Relaxed structures from a DFT study of interstitial As in BN (F-43m)

They can include metastable forms and reference structures, such as a clean host or a free molecule. Learned potentials proposed many of the starting structures, and made any amorphous part.

A periodic cell (AsB64N64, charge +5), relaxed in DD-RSH-CAM:
129
Lattice="-7.2194 0 7.2194 0 7.2194 7.2194 -7.2194 7.2194 0" pbc="T T T"
B -5.389 3.597 1.826
B -3.673 1.867 1.869
B -7.1 5.289 1.929
B -9.047 7.246 1.983
N -2.702 2.706 2.706
N -4.497 4.509 2.71
N -6.301 6.316 2.705
N -8.104 8.132 2.724
B -5.39 1.822 3.601
B -7.187 3.609 3.611
B -3.605 3.609 3.612
B -9 5.411 3.636
B -5.389 5.395 3.623
B -10.814 7.228 3.623
B -7.203 7.216 3.642
B -9.025 9.04 3.639
N -4.498 2.709 4.51
N -6.3 4.51 4.511
N -2.701 4.513 4.513
N -8.105 6.316 4.513
N -4.503 6.313 4.511
N -9.913 8.124 4.513
N -6.306 8.12 4.509
N -8.113 9.927 4.51
B -7.107 1.925 5.294
B -12.532 7.234 5.343
B -9.001 3.636 5.411
B -5.39 3.62 5.399
B -10.789 5.414 5.414
B -7.208 5.418 5.419
B -3.671 5.353 5.355
B -9.006 7.221 5.424
B -5.436 7.21 5.404
B -10.801 9.031 5.408
B -7.215 9.018 5.42
B -9.024 10.799 5.399
N -6.303 2.705 6.316
N -8.106 4.513 6.316
N -4.503 4.511 6.313
N -9.908 6.316 6.316
N -6.312 6.314 6.313
N -2.698 6.32 6.319
N -11.708 8.122 6.314
N -8.109 8.121 6.315
N -4.533 8.13 6.307
N -9.912 9.924 6.312
N -6.306 9.927 6.316
N -8.102 11.713 6.305
B -9.05 1.984 7.249
B -10.815 3.623 7.23
B -7.203 3.641 7.218
B -12.532 5.341 7.238
B -9.007 5.422 7.223
B -5.435 5.403 7.211
As -14.246 7.217 7.217
B -10.788 7.218 7.22
B -7.217 7.219 7.22
B -3.833 7.223 7.221
B -1.992 7.22 7.216
B -9.006 9.015 7.217
B -5.436 9.036 7.23
B -12.534 9.095 7.203
B -10.813 10.815 7.211
B -7.201 10.796 7.223
B -9.044 12.455 7.193
N -8.105 2.725 8.131
N -9.913 4.513 8.124
N -6.307 4.51 8.118
N -11.707 6.313 8.123
N -8.109 6.316 8.12
N -4.533 6.309 8.128
N -9.908 8.12 8.12
N -6.312 8.124 8.123
N -2.701 8.118 8.118
N -11.694 9.946 8.119
N -8.105 9.924 8.12
N -4.504 9.927 8.124
N -9.919 11.711 8.119
N -6.301 11.732 8.12
N -8.252 13.544 8.116
N -13.394 8.244 8.246
B -9.025 3.638 9.042
B -10.8 5.405 9.034
B -7.215 5.419 9.019
B -9.006 7.216 9.016
B -5.436 7.228 9.036
B -10.79 9.023 9.024
B -7.208 9.02 9.022
B -12.615 10.843 9.024
B -9 10.802 9.028
B -10.825 12.627 9.031
B -12.533 7.2 9.097
B -14.434 9.092 9.094
N -8.113 4.511 9.926
N -9.912 6.312 9.924
N -6.306 6.318 9.926
N -11.693 8.12 9.945
N -8.105 8.121 9.923
N -4.504 8.124 9.927
N -13.518 9.943 9.941
N -9.902 9.927 9.925
N -6.3 9.927 9.928
N -11.71 11.734 9.921
N -8.099 11.726 9.93
N -9.92 13.536 9.944
B -9.024 5.398 10.801
B -10.814 7.209 10.816
B -7.202 7.221 10.798
B -12.615 9.024 10.844
B -9.001 9.027 10.803
B -14.429 10.828 10.829
B -10.806 10.828 10.828
B -12.614 12.632 10.813
N -8.103 6.306 11.712
N -9.92 8.121 11.709
N -6.302 8.12 11.732
N -11.711 9.922 11.732
N -8.1 9.93 11.725
N -13.517 11.713 11.712
N -9.902 11.73 11.728
N -11.693 13.536 11.709
B -9.047 7.191 12.454
B -10.826 9.031 12.626
B -12.614 10.813 12.633
B -14.431 12.562 12.564
N -13.389 13.407 13.41
N -8.252 8.119 13.541
N -9.922 9.946 13.534
N -11.693 11.71 13.534

A periodic cell (AsB64N64, charge +4, net moment 1 μB), relaxed in DD-RSH-CAM:
129
Lattice="-7.2194 0 7.2194 0 7.2194 7.2194 -7.2194 7.2194 0" pbc="T T T"
B -1.87 0.097 1.825
B -3.61 1.813 1.806
B -5.326 3.552 1.825
N -2.711 2.712 2.699
N -4.505 4.511 2.699
N -8.131 8.137 2.699
N -6.264 6.378 2.754
B -3.628 0.019 3.616
B -5.404 1.794 3.616
B -1.821 1.815 3.601
B -3.608 3.602 3.601
B -5.378 5.396 3.64
B -7.246 7.263 3.639
B -7.194 3.553 3.692
B -9.088 5.448 3.692
N -4.518 2.707 4.5
N -6.317 4.511 4.511
N -2.714 4.514 4.496
N -8.13 6.324 4.511
N -4.514 6.316 4.502
N -9.935 8.124 4.5
N -6.326 8.127 4.502
N -8.128 9.927 4.496
B -1.853 3.568 5.335
B -5.405 0.018 5.393
B -7.214 1.813 5.409
B -3.633 1.79 5.387
B -9.028 3.614 5.428
B -5.418 3.602 5.412
B -10.829 5.427 5.409
B -7.225 5.417 5.426
B -3.633 5.41 5.386
B -9.04 7.223 5.411
B -5.424 7.218 5.41
B -7.232 9.009 5.386
N -6.319 2.712 6.307
N -8.125 4.517 6.309
N -4.521 4.514 6.302
N -9.93 6.323 6.307
N -6.321 6.322 6.31
N -2.753 6.361 6.264
N -11.738 8.124 6.302
N -8.127 8.121 6.302
N -4.518 8.124 6.304
N -9.949 9.912 6.287
N -6.281 9.89 6.265
N -8.152 11.708 6.296
B -12.546 5.445 7.15
B -1.89 5.636 7.139
B -7.008 10.753 7.138
B -7.197 0.097 7.15
B -9.028 1.833 7.21
B -5.418 1.815 7.199
B -10.809 3.614 7.21
B -7.223 3.618 7.214
B -3.683 3.569 7.165
B -9.024 5.419 7.214
B -5.43 5.415 7.215
B -10.828 7.223 7.199
B -7.227 7.212 7.215
B -3.644 7.255 7.216
B -9.072 8.958 7.165
B -5.388 8.998 7.216
B -8.62 11.243 7.614
N -6.154 11.632 8.012
N -8.229 13.709 8.011
N -8.125 2.716 8.111
N -9.927 4.517 8.111
N -6.32 4.518 8.112
N -11.725 6.323 8.106
N -8.124 6.322 8.112
N -4.512 6.322 8.114
N -13.538 8.137 8.106
N -9.934 8.121 8.108
N -6.32 8.13 8.114
N -2.731 8.15 8.111
N -11.74 9.928 8.108
N -8.151 9.921 8.084
N -4.492 9.911 8.111
N -9.94 11.711 8.083
B -7.225 1.831 9.013
B -9.024 3.618 9.016
B -5.429 3.619 9.011
B -10.812 5.417 9.013
B -7.224 5.418 9.015
B -9.023 7.213 9.011
B -5.42 7.222 9.03
B -12.598 7.263 8.993
B -10.851 9.01 9.006
As -7.278 12.584 8.957
B -3.659 5.468 9.064
B -7.174 8.982 9.064
B -9.099 10.759 9.228
N -8.124 4.518 9.916
N -9.925 6.321 9.915
N -6.319 6.323 9.918
N -11.734 8.127 9.909
N -8.122 8.13 9.916
N -4.516 8.126 9.92
N -13.54 9.936 9.915
N -6.316 9.931 9.92
N -11.731 11.739 9.916
N -9.93 13.545 9.92
N -9.97 9.892 9.952
N -8.224 11.636 10.081
B -7.227 3.619 10.809
B -9.023 5.415 10.808
B -5.42 5.432 10.819
B -10.827 7.218 10.813
B -7.21 7.221 10.82
B -12.643 9.034 10.813
B -9.022 9 10.849
B -10.861 10.839 10.849
N -8.123 6.321 11.725
N -9.932 8.124 11.717
N -6.318 8.126 11.721
N -11.738 9.93 11.717
N -8.124 9.911 11.743
N -13.54 11.738 11.725
N -9.949 11.737 11.743
N -11.736 13.544 11.721
B -7.177 5.465 12.582
B -9.023 7.254 12.595
B -10.83 9.032 12.626
B -12.608 10.838 12.595
N -8.125 8.15 13.506
N -9.929 9.932 13.525
N -11.712 11.736 13.506
N -13.538 13.543 13.528

A periodic cell (AsB64N64, charge +3), relaxed in DD-RSH-CAM:
129
Lattice="-7.2194 0 7.2194 0 7.2194 7.2194 -7.2194 7.2194 0" pbc="T T T"
B -1.862 0.105 1.815
B -3.61 1.813 1.803
B -5.318 3.561 1.815
N -2.709 2.713 2.699
N -4.501 4.51 2.7
N -6.303 6.339 2.715
N -8.132 8.142 2.7
B -3.623 0.017 3.614
B -5.406 1.8 3.614
B -1.817 1.816 3.603
B -3.607 3.606 3.603
B -5.405 5.4 3.614
B -7.242 7.237 3.614
B -7.204 3.561 3.701
B -9.081 5.438 3.701
N -4.516 2.709 4.501
N -6.317 4.51 4.516
N -2.714 4.515 4.497
N -8.132 6.325 4.516
N -4.524 6.313 4.492
N -9.933 8.126 4.501
N -6.329 8.117 4.492
N -8.127 9.928 4.497
B -5.406 0.016 5.397
B -7.217 1.813 5.41
B -3.626 1.796 5.394
B -9.03 3.612 5.429
B -5.417 3.606 5.412
B -1.841 3.581 5.355
B -10.829 5.425 5.41
B -7.224 5.418 5.424
B -3.638 5.41 5.381
B -9.036 7.225 5.412
B -5.428 7.214 5.401
B -7.231 9.004 5.38
N -6.318 2.713 6.308
N -8.126 4.516 6.311
N -4.519 4.515 6.303
N -9.929 6.324 6.308
N -6.32 6.321 6.311
N -2.759 6.363 6.258
N -11.736 8.126 6.304
N -8.126 8.122 6.302
N -4.521 8.121 6.299
N -9.943 9.918 6.293
N -6.279 9.883 6.258
N -8.151 11.709 6.287
B -1.886 5.652 7.138
B -6.991 10.756 7.137
B -7.206 0.106 7.158
B -9.031 1.833 7.207
B -5.417 1.816 7.203
B -10.809 3.611 7.207
B -7.222 3.617 7.213
B -3.664 3.581 7.177
B -12.536 5.436 7.157
B -9.025 5.42 7.213
B -5.426 5.416 7.214
B -10.827 7.225 7.203
B -7.226 7.215 7.214
B -3.645 7.255 7.214
B -9.06 8.977 7.177
B -5.387 8.997 7.214
B -8.524 11.337 7.712
N -6.094 11.626 8.001
N -8.235 13.768 8.002
N -8.126 2.716 8.111
N -9.926 4.516 8.111
N -6.319 4.519 8.113
N -11.72 6.324 8.104
N -8.123 6.322 8.113
N -4.512 6.323 8.114
N -13.537 8.142 8.104
N -9.933 8.122 8.109
N -6.319 8.13 8.114
N -2.738 8.157 8.11
N -11.739 9.928 8.109
N -8.15 9.911 8.085
N -4.486 9.904 8.11
N -9.95 11.711 8.085
As -7.375 12.487 8.861
B -7.224 1.828 9.014
B -9.025 3.617 9.016
B -5.426 3.618 9.012
B -10.815 5.417 9.014
B -7.223 5.419 9.015
B -12.624 7.237 8.996
B -9.024 7.216 9.012
B -5.418 7.224 9.029
B -10.857 9.005 9.006
B -3.641 5.458 9.055
B -7.185 9.001 9.054
B -9.101 10.761 9.245
N -8.123 4.518 9.917
N -9.925 6.321 9.915
N -6.319 6.323 9.918
N -11.744 8.117 9.907
N -8.122 8.13 9.917
N -4.515 8.127 9.92
N -13.54 9.936 9.915
N -6.317 9.938 9.919
N -11.731 11.74 9.917
N -9.924 13.545 9.92
N -9.977 9.884 9.956
N -8.233 11.628 10.142
B -7.226 3.617 10.812
B -9.024 5.416 10.812
B -5.419 5.431 10.821
B -10.837 7.214 10.81
B -7.211 7.224 10.821
B -12.647 9.025 10.81
B -9.024 8.998 10.85
B -10.864 10.837 10.85
N -8.122 6.322 11.725
N -9.937 8.121 11.715
N -6.317 8.127 11.722
N -11.74 9.925 11.715
N -13.539 11.739 11.725
N -11.734 13.545 11.722
N -8.126 9.904 11.75
N -9.957 11.735 11.751
B -7.185 5.457 12.599
B -9.025 7.254 12.593
B -10.833 9.028 12.624
B -12.607 10.836 12.593
N -8.127 8.156 13.499
N -9.931 9.93 13.524
N -11.705 11.734 13.498
N -13.536 13.544 13.533

A periodic cell (AsB64N64, charge +2, net moment 1 μB), relaxed in DD-RSH-CAM:
129
Lattice="-7.2194 0 7.2194 0 7.2194 7.2194 -7.2194 7.2194 0" pbc="T T T"
B -3.63 1.835 1.812
B -5.361 3.563 1.812
B -1.86 0.184 1.856
N -2.714 2.72 2.709
N -4.512 4.507 2.7
N -6.309 6.344 2.71
N -8.129 8.174 2.734
B -5.407 1.795 3.611
B -1.813 1.819 3.618
B -3.61 3.608 3.614
B -0.003 3.605 3.601
B -5.409 5.4 3.611
B -1.805 5.407 3.606
B -7.236 7.233 3.618
B -3.613 7.206 3.597
B -5.421 9.014 3.598
B -7.207 3.563 3.66
B -9.069 5.411 3.663
N -4.51 2.702 4.506
N -6.316 4.507 4.506
N -2.7 4.507 4.518
N -8.128 6.308 4.505
N -4.512 6.304 4.505
N -9.931 8.11 4.5
N -6.32 8.103 4.497
N -8.124 9.899 4.489
B -7.206 1.836 5.388
B -9.027 3.612 5.414
B -5.405 3.608 5.41
B -7.22 5.408 5.415
B -3.613 5.401 5.405
B -9.032 7.209 5.411
B -5.422 7.205 5.406
B -10.836 9.001 5.402
B -7.22 8.986 5.391
B -9.033 10.758 5.367
N -8.066 11.551 6.233
N -6.307 2.721 6.302
N -8.123 4.511 6.307
N -4.498 4.507 6.317
N -9.93 6.308 6.306
N -6.314 6.306 6.308
N -2.756 6.449 6.257
N -11.735 8.111 6.304
N -8.121 8.099 6.305
N -4.527 8.129 6.304
N -9.935 9.885 6.302
N -6.285 9.855 6.278
B -7.158 0.191 7.156
B -5.4 1.819 7.206
B -9.033 1.858 7.204
B -10.824 3.612 7.211
B -7.214 3.619 7.211
B -12.576 5.412 7.168
B -9.025 5.411 7.214
B -5.412 5.406 7.213
B -1.812 6.091 7.197
B -10.828 7.209 7.206
B -7.218 7.2 7.215
B -3.669 7.292 7.23
B -9.032 8.976 7.206
B -5.407 8.996 7.213
B -7.136 10.687 7.155
B -10.874 10.753 7.207
B -8.752 11.824 7.501
N -6.172 11.606 8.004
N -8.122 2.723 8.114
N -9.929 4.511 8.113
N -6.312 4.511 8.115
N -11.732 6.308 8.108
N -8.121 6.306 8.116
N -4.499 6.311 8.11
N -9.932 8.099 8.115
N -6.308 8.1 8.118
N -13.501 8.177 8.108
N -2.756 8.198 8.124
N -11.749 9.896 8.114
N -8.109 9.862 8.127
N -4.506 9.914 8.113
N -8.157 14.014 8.068
N -10.011 11.539 8.176
As -7.429 12.544 8.812
B -7.213 1.842 9.025
B -9.027 3.619 9.024
B -5.418 3.604 9.016
B -10.824 5.408 9.018
B -7.218 5.409 9.02
B -12.62 7.234 9.002
B -9.023 7.2 9.02
B -5.412 7.207 9.029
B -10.848 8.985 9.019
B -7.204 8.979 9.035
B -10.839 12.615 9.026
B -9.086 10.684 9.106
N -8.121 4.511 9.924
N -9.928 6.306 9.922
N -6.313 6.307 9.923
N -11.741 8.102 9.917
N -8.118 8.1 9.928
N -4.513 8.12 9.922
N -13.534 9.933 9.923
N -6.314 9.916 9.922
N -11.732 11.724 9.922
N -9.908 13.535 9.897
N -9.959 9.853 9.954
N -8.23 11.605 10.068
B -5.415 5.408 10.823
B -7.209 7.208 10.825
B -3.619 7.221 10.826
B -9.025 8.996 10.831
B -10.847 10.813 10.833
N -8.126 6.312 11.736
N -9.933 8.129 11.708
N -6.313 8.12 11.722
N -11.738 9.916 11.718
N -8.122 9.915 11.731
N -13.535 11.725 11.725
N -9.951 11.726 11.736
N -11.734 13.531 11.72
B -5.411 7.222 12.618
B -9.008 7.295 12.567
B -10.835 9.03 12.622
B -12.625 10.813 12.611
B -14.432 12.62 12.619
B -10.832 12.63 12.625
N -8.111 8.2 13.478
N -9.935 9.938 13.521
N -11.72 11.726 13.505
N -13.555 13.539 13.544

A periodic cell (AsB64N64, charge +1), relaxed in DD-RSH-CAM:
129
Lattice="-7.2194 0 7.2194 0 7.2194 7.2194 -7.2194 7.2194 0" pbc="T T T"
B -3.608 1.833 1.825
B -5.399 3.645 1.838
B -7.196 5.441 1.839
B -9.009 7.231 1.818
N -2.694 2.708 2.709
N -4.493 4.504 2.709
N -6.285 6.34 2.746
N -8.11 8.135 2.714
B -5.399 1.813 3.627
B -7.201 3.608 3.624
B -3.588 3.591 3.609
B -8.985 5.441 3.63
B -5.387 5.368 3.606
B -10.807 7.233 3.629
B -3.596 7.206 3.636
B -7.196 7.254 3.628
B -9.015 9.035 3.619
N -6.378 8.352 4.434
N -4.489 2.701 4.522
N -6.3 4.487 4.524
N -2.652 4.455 4.498
N -4.411 6.128 4.469
N -8.075 6.339 4.54
N -9.901 8.131 4.525
N -8.131 9.967 4.518
B -7.199 1.813 5.426
B -8.987 3.646 5.426
B -5.395 3.583 5.432
B -3.522 5.287 5.368
B -10.8 5.445 5.428
B -7.224 5.361 5.442
B -12.614 7.236 5.431
B -8.992 7.233 5.43
B -5.443 7.982 5.386
B -10.805 9.024 5.433
B -7.265 9.135 5.431
B -9.002 10.825 5.428
B -5.177 6.571 5.678
N -2.538 6.204 6.228
N -6.302 2.7 6.335
N -8.118 4.5 6.332
N -9.898 6.337 6.333
N -11.709 8.13 6.334
N -8.08 8.134 6.322
N -4.543 8.673 6.263
N -9.893 9.919 6.336
N -6.356 10.037 6.341
N -8.096 11.741 6.332
N -4.474 4.451 6.351
N -6.367 6.107 6.425
As -3.848 7.13 6.985
B -9.002 1.835 7.219
B -7.218 3.59 7.24
B -10.803 3.666 7.241
B -12.617 5.445 7.244
B -9.004 5.428 7.235
B -14.417 7.234 7.238
B -10.805 7.233 7.239
B -7.191 7.197 7.231
B -12.612 9.024 7.24
B -8.995 9.028 7.244
B -10.796 10.802 7.249
B -7.221 10.884 7.249
B -8.956 12.612 7.245
B -5.461 5.28 7.31
B -5.444 9.235 7.28
N -8.117 2.707 8.131
N -9.905 4.539 8.14
N -11.711 6.337 8.144
N -8.103 6.326 8.142
N -13.519 8.132 8.141
N -9.9 8.13 8.142
N -6.274 8.136 8.109
N -2.694 8.165 8.133
N -11.706 9.919 8.149
N -8.099 9.944 8.14
N -9.901 11.737 8.141
N -8.101 13.553 8.139
N -6.327 4.449 8.177
N -4.501 10.005 8.172
N -6.303 11.769 8.15
N -4.594 6.2 8.294
B -9.013 3.619 9.033
B -10.812 5.429 9.042
B -7.215 5.414 9.048
B -9.004 7.228 9.043
B -14.428 9.036 9.031
B -10.8 9.03 9.049
B -7.202 9.04 9.039
B -12.618 10.825 9.045
B -8.996 10.84 9.048
B -12.614 7.235 9.051
B -5.431 7.225 9.091
B -10.799 12.61 9.092
N -8.112 4.523 9.934
N -9.906 6.328 9.944
N -8.103 8.135 9.938
N -4.498 8.131 9.94
N -9.901 9.945 9.941
N -6.299 9.934 9.937
N -13.527 9.969 9.911
N -11.71 11.74 9.948
N -8.095 11.748 9.946
N -9.902 13.553 9.943
N -6.321 6.33 9.953
N -11.72 8.138 9.959
B -7.211 3.64 10.834
B -9 5.415 10.832
B -7.203 7.232 10.842
B -9.003 9.041 10.84
B -12.613 9.14 10.775
B -10.795 10.887 10.822
B -12.616 12.657 10.848
N -8.091 6.331 11.723
N -6.3 8.132 11.744
N -8.104 9.934 11.743
N -11.7 10.041 11.683
N -13.527 11.767 11.736
N -9.891 11.77 11.739
N -11.711 13.556 11.744
N -9.928 8.142 11.764
B -8.955 7.228 12.613
B -10.758 9.245 12.595
B -12.624 10.906 12.638
B -14.417 12.657 12.648
N -8.105 8.131 13.545
N -9.869 10.008 13.542
N -11.711 11.771 13.55
N -13.519 13.556 13.551

A periodic cell (AsB64N64, net moment 1 μB), relaxed in DD-RSH-CAM:
129
Lattice="-7.2194 0 7.2194 0 7.2194 7.2194 -7.2194 7.2194 0" pbc="T T T"
B -0.038 1.772 1.81
B -1.824 3.59 1.806
B -3.629 5.4 1.806
B -5.438 7.191 1.814
B -7.176 5.366 2.023
B -9.117 7.223 2.02
N -2.724 2.691 2.709
N -4.528 4.501 2.71
N -6.275 6.303 2.795
N -8.148 8.146 2.783
B -3.631 3.593 3.601
B -0.016 3.587 3.597
B -5.408 5.407 3.644
B -1.823 5.402 3.591
B -3.636 7.214 3.595
B -9.041 9.028 3.64
B -5.434 9.012 3.612
B -7.203 3.576 3.686
B -9.052 5.391 3.69
B -10.876 7.24 3.689
B -7.224 7.22 3.659
N -4.528 2.697 4.511
N -6.319 4.495 4.543
N -2.732 4.495 4.484
N -8.136 6.308 4.547
N -4.536 6.312 4.503
N -9.95 8.124 4.542
N -6.327 8.122 4.536
N -8.136 9.911 4.505
B -5.44 3.603 5.412
B -1.82 3.577 5.367
B -7.231 5.401 5.438
B -3.659 5.411 5.358
B -9.043 7.215 5.438
B -5.429 7.214 5.427
B -10.841 9.005 5.412
B -7.234 9.022 5.428
B -3.629 9.019 5.415
B -5.428 10.818 5.416
N -2.784 6.369 6.148
N -8.089 11.692 6.171
N -6.336 2.692 6.317
N -8.138 4.496 6.331
N -4.567 4.5 6.277
N -9.945 6.306 6.331
N -6.333 6.311 6.327
N -11.748 8.109 6.316
N -8.135 8.115 6.327
N -4.526 8.121 6.321
N -9.946 9.882 6.279
N -6.329 9.928 6.323
B -1.773 5.513 6.796
B -3.748 3.482 7.11
B -7.235 3.59 7.225
B -9.042 5.401 7.229
B -5.44 5.406 7.226
B -10.849 7.211 7.225
B -7.234 7.213 7.228
B -3.628 7.214 7.212
B -12.671 8.989 7.227
B -9.037 9.011 7.226
B -5.429 9.021 7.225
B -1.806 8.999 7.221
B -7.234 10.833 7.221
B -3.628 10.813 7.229
B -5.432 12.635 7.22
N -8.088 13.598 7.481
N -8.14 2.683 8.124
N -9.944 4.497 8.125
N -6.335 4.498 8.123
N -11.751 6.305 8.124
N -8.138 6.307 8.123
N -4.575 6.359 8.133
N -13.579 8.074 8.104
N -9.943 8.114 8.123
N -6.331 8.118 8.124
N -2.7 8.072 8.139
N -11.795 9.87 8.113
N -8.084 9.879 8.135
N -4.528 9.915 8.127
As -9.877 11.8 8.118
N -6.358 11.755 8.142
N -8.201 13.446 8.729
B -5.442 3.592 9.024
B -7.236 5.404 9.024
B -9.039 7.211 9.024
B -5.45 7.237 9.025
B -10.849 9.008 9.024
B -7.208 9 9.025
B -3.624 9.006 9.033
B -5.433 10.824 9.033
B -3.762 5.567 9.191
B -8.87 10.698 9.184
N -8.138 4.495 9.917
N -9.947 6.308 9.917
N -6.337 6.311 9.923
N -11.757 8.111 9.919
N -8.133 8.112 9.922
N -4.532 8.123 9.938
N -13.558 9.901 9.919
N -6.32 9.917 9.938
N -9.934 9.887 9.963
N -11.787 11.727 9.968
N -8.072 11.656 10.084
N -10.025 13.584 10.09
B -5.444 5.401 10.841
B -7.229 7.218 10.814
B -9.043 9.007 10.838
B -5.423 9.022 10.825
B -10.846 10.82 10.847
N -8.132 6.314 11.692
N -9.953 8.131 11.697
N -6.322 8.122 11.712
N -11.75 9.915 11.734
N -8.134 9.911 11.747
N -13.54 11.71 11.702
N -11.753 13.528 11.747
N -9.953 11.709 11.769
B -9.059 7.255 12.548
B -7.193 5.39 12.555
B -5.398 7.213 12.601
B -7.229 9.039 12.605
B -9.04 10.807 12.657
B -10.854 12.623 12.657
N -8.128 8.168 13.448
N -13.479 13.53 13.44
N -9.945 9.904 13.549
N -11.754 11.716 13.549
B -7.12 7.283 14.227

A periodic cell (AsB64N64, charge -1), relaxed in DD-RSH-CAM:
129
Lattice="-7.2194 0 7.2194 0 7.2194 7.2194 -7.2194 7.2194 0" pbc="T T T"
B -1.823 3.589 1.803
B -3.636 5.402 1.803
B -5.455 7.189 1.812
B -7.256 8.99 1.812
B -7.227 5.361 2.025
B -9.082 7.218 2.025
N -2.724 2.695 2.707
N -4.532 4.502 2.706
N -6.28 6.3 2.795
N -8.145 8.165 2.795
B -3.632 3.595 3.599
B -0.012 3.588 3.597
B -5.413 5.408 3.642
B -1.823 5.404 3.592
B -3.638 7.214 3.598
B -9.037 9.033 3.641
B -5.433 9.012 3.613
B -7.206 3.571 3.69
B -9.055 5.39 3.686
B -10.874 7.239 3.69
B -7.224 7.22 3.652
N -4.528 2.698 4.511
N -6.32 4.495 4.545
N -2.731 4.495 4.479
N -8.137 6.309 4.549
N -4.535 6.31 4.503
N -9.95 8.126 4.545
N -6.325 8.12 4.537
N -8.135 9.911 4.503
B -5.439 3.604 5.415
B -1.813 3.577 5.364
B -7.23 5.402 5.436
B -3.65 5.413 5.364
B -9.044 7.216 5.436
B -5.424 7.213 5.426
B -10.842 9.006 5.415
B -7.232 9.021 5.426
B -3.627 9.015 5.415
B -5.43 10.818 5.415
N -2.777 6.359 6.149
N -8.086 11.669 6.149
N -6.335 2.695 6.315
N -8.139 4.497 6.33
N -4.564 4.499 6.279
N -9.949 6.306 6.33
N -6.33 6.311 6.328
N -11.751 8.11 6.316
N -8.135 8.115 6.328
N -4.522 8.118 6.321
N -9.946 9.881 6.279
N -6.327 9.924 6.321
B -1.708 5.519 6.807
B -3.738 3.488 7.119
B -7.234 3.589 7.225
B -9.044 5.401 7.228
B -5.431 5.407 7.227
B -10.857 7.211 7.225
B -7.232 7.213 7.227
B -3.606 7.205 7.212
B -12.679 8.986 7.23
B -9.039 9.014 7.227
B -5.426 9.02 7.222
B -1.8 8.988 7.215
B -7.24 10.84 7.213
B -3.632 10.813 7.224
B -5.457 12.645 7.215
N -8.078 13.591 7.481
N -8.139 2.686 8.122
N -9.947 4.498 8.122
N -6.332 4.499 8.124
N -11.76 6.307 8.123
N -8.138 6.307 8.122
N -4.57 6.359 8.134
N -13.585 8.08 8.106
N -9.947 8.113 8.124
N -6.329 8.116 8.123
N -2.696 8.075 8.141
N -11.794 9.871 8.113
N -8.086 9.874 8.134
N -4.529 9.916 8.125
As -9.851 11.816 8.119
N -6.37 11.75 8.141
N -8.227 13.437 8.766
B -5.436 3.593 9.026
B -7.233 5.404 9.024
B -9.042 7.212 9.024
B -5.445 7.236 9.023
B -10.853 9.01 9.026
B -7.209 9 9.023
B -3.618 9.003 9.027
B -5.443 10.827 9.027
B -3.752 5.573 9.193
B -8.872 10.692 9.193
N -8.137 4.496 9.915
N -9.95 6.309 9.915
N -6.333 6.31 9.921
N -11.759 8.11 9.919
N -8.135 8.112 9.921
N -4.531 8.123 9.937
N -13.555 9.905 9.92
N -6.322 9.914 9.937
N -9.937 9.883 9.965
N -11.782 11.728 9.965
N -8.076 11.637 10.101
N -10.027 13.588 10.1
B -5.44 5.4 10.841
B -7.229 7.216 10.814
B -9.045 9.006 10.84
B -5.423 9.022 10.823
B -10.847 10.818 10.846
N -8.131 6.315 11.69
N -9.953 8.128 11.698
N -6.322 8.124 11.706
N -11.75 9.915 11.734
N -8.134 9.912 11.744
N -13.537 11.711 11.699
N -11.752 13.531 11.744
N -9.956 11.709 11.77
B -7.19 5.393 12.561
B -5.404 7.21 12.601
B -9.052 7.255 12.561
B -7.236 9.042 12.6
B -9.042 10.805 12.655
B -10.859 12.623 12.655
N -8.123 8.189 13.428
N -13.477 13.541 13.429
N -9.947 9.906 13.547
N -11.759 11.718 13.547
B -7.169 7.277 14.242
